Relaxed structures: BiS2

Hydrostatic pressure was applied to BiS2. The atoms and the lattice relaxed at each pressure.

BiS2 (C2/m), relaxed in HSE06 (VASP):
{"group": "C2/m", "cell": {"a": 15.771, "b": 4.045, "c": 11.778, "beta": 126.62}, "sites": [["Bi", "4i", 0.1118, 0, 0.4028], ["Bi", "4i", 0.1972, 0, 0.0926], ["S", "4i", 0.0353, 0.5, 0.9494], ["S", "4i", 0.0785, 0.5, 0.5418], ["S", "4i", 0.1601, 0, 0.8481], ["S", "4i", 0.2095, 0.5, 0.3509]]}

BiS2 (C2/m), at 1 GPa, relaxed in HSE06 (VASP):
{"group": "C2/m", "cell": {"a": 15.742, "b": 4.012, "c": 11.447, "beta": 127.3}, "sites": [["Bi", "4i", 0.1074, 0, 0.3903], ["Bi", "4i", 0.2013, 0, 0.1011], ["S", "4i", 0.0355, 0.5, 0.9486], ["S", "4i", 0.0775, 0.5, 0.537], ["S", "4i", 0.1577, 0, 0.8432], ["S", "4i", 0.212, 0.5, 0.3494]]}

BiS2 (C2/m), at 1 GPa, relaxed in PBEsol (VASP):
{"group": "C2/m", "cell": {"a": 15.705, "b": 3.967, "c": 11.065, "beta": 128.13}, "sites": [["Bi", "4i", 0.0985, 0, 0.3681], ["Bi", "4i", 0.2091, 0, 0.1172], ["S", "4i", 0.0364, 0.5, 0.9473], ["S", "4i", 0.0761, 0.5, 0.5299], ["S", "4i", 0.1523, 0, 0.8354], ["S", "4i", 0.2159, 0.5, 0.3477]]}

BiS2 (C2/m), at 1 GPa, relaxed in r2SCAN (VASP):
{"group": "C2/m", "cell": {"a": 15.825, "b": 4.023, "c": 11.443, "beta": 127.42}, "sites": [["Bi", "4i", 0.106, 0, 0.3866], ["Bi", "4i", 0.2023, 0, 0.1033], ["S", "4i", 0.0356, 0.5, 0.9484], ["S", "4i", 0.077, 0.5, 0.5355], ["S", "4i", 0.1567, 0, 0.8416], ["S", "4i", 0.2128, 0.5, 0.3491]]}

BiS2 (C2/m), at 2 GPa, relaxed in HSE06 (VASP):
{"group": "C2/m", "cell": {"a": 15.702, "b": 3.985, "c": 11.254, "beta": 127.66}, "sites": [["Bi", "4i", 0.1042, 0, 0.3819], ["Bi", "4i", 0.2041, 0, 0.1069], ["S", "4i", 0.0357, 0.5, 0.948], ["S", "4i", 0.0767, 0.5, 0.5339], ["S", "4i", 0.1561, 0, 0.8403], ["S", "4i", 0.2138, 0.5, 0.349]]}

BiS2 (C2/m), at 2 GPa, relaxed in PBEsol (VASP):
{"group": "C2/m", "cell": {"a": 15.659, "b": 3.943, "c": 10.955, "beta": 128.21}, "sites": [["Bi", "4i", 0.0964, 0, 0.3632], ["Bi", "4i", 0.2107, 0, 0.1207], ["S", "4i", 0.0365, 0.5, 0.9469], ["S", "4i", 0.0756, 0.5, 0.5282], ["S", "4i", 0.1513, 0, 0.8338], ["S", "4i", 0.217, 0.5, 0.348]]}

BiS2 (C2/m), at 2 GPa, relaxed in r2SCAN (VASP):
{"group": "C2/m", "cell": {"a": 15.778, "b": 3.998, "c": 11.28, "beta": 127.69}, "sites": [["Bi", "4i", 0.1034, 0, 0.3797], ["Bi", "4i", 0.2046, 0, 0.1081], ["S", "4i", 0.0358, 0.5, 0.948], ["S", "4i", 0.0764, 0.5, 0.5329], ["S", "4i", 0.1553, 0, 0.8393], ["S", "4i", 0.2142, 0.5, 0.3488]]}

BiS2 (C2/m), at 4 GPa, relaxed in HSE06 (VASP):
{"group": "C2/m", "cell": {"a": 15.617, "b": 3.941, "c": 10.999, "beta": 128.05}, "sites": [["Bi", "4i", 0.0996, 0, 0.3704], ["Bi", "4i", 0.2082, 0, 0.1153], ["S", "4i", 0.036, 0.5, 0.9473], ["S", "4i", 0.0756, 0.5, 0.5297], ["S", "4i", 0.1537, 0, 0.8366], ["S", "4i", 0.216, 0.5, 0.3489]]}

BiS2 (C2/m), at 4 GPa, relaxed in PBEsol (VASP):
{"group": "C2/m", "cell": {"a": 15.572, "b": 3.904, "c": 10.787, "beta": 128.3}, "sites": [["Bi", "4i", 0.0931, 0, 0.3558], ["Bi", "4i", 0.2131, 0, 0.126], ["S", "4i", 0.0367, 0.5, 0.9463], ["S", "4i", 0.075, 0.5, 0.5259], ["S", "4i", 0.1497, 0, 0.8316], ["S", "4i", 0.2187, 0.5, 0.3486]]}

BiS2 (C2/m), at 4 GPa, relaxed in r2SCAN (VASP):
{"group": "C2/m", "cell": {"a": 15.691, "b": 3.954, "c": 11.046, "beta": 128.02}, "sites": [["Bi", "4i", 0.0991, 0, 0.3693], ["Bi", "4i", 0.2083, 0, 0.1158], ["S", "4i", 0.0361, 0.5, 0.9474], ["S", "4i", 0.0754, 0.5, 0.5291], ["S", "4i", 0.1532, 0, 0.836], ["S", "4i", 0.2162, 0.5, 0.3488]]}
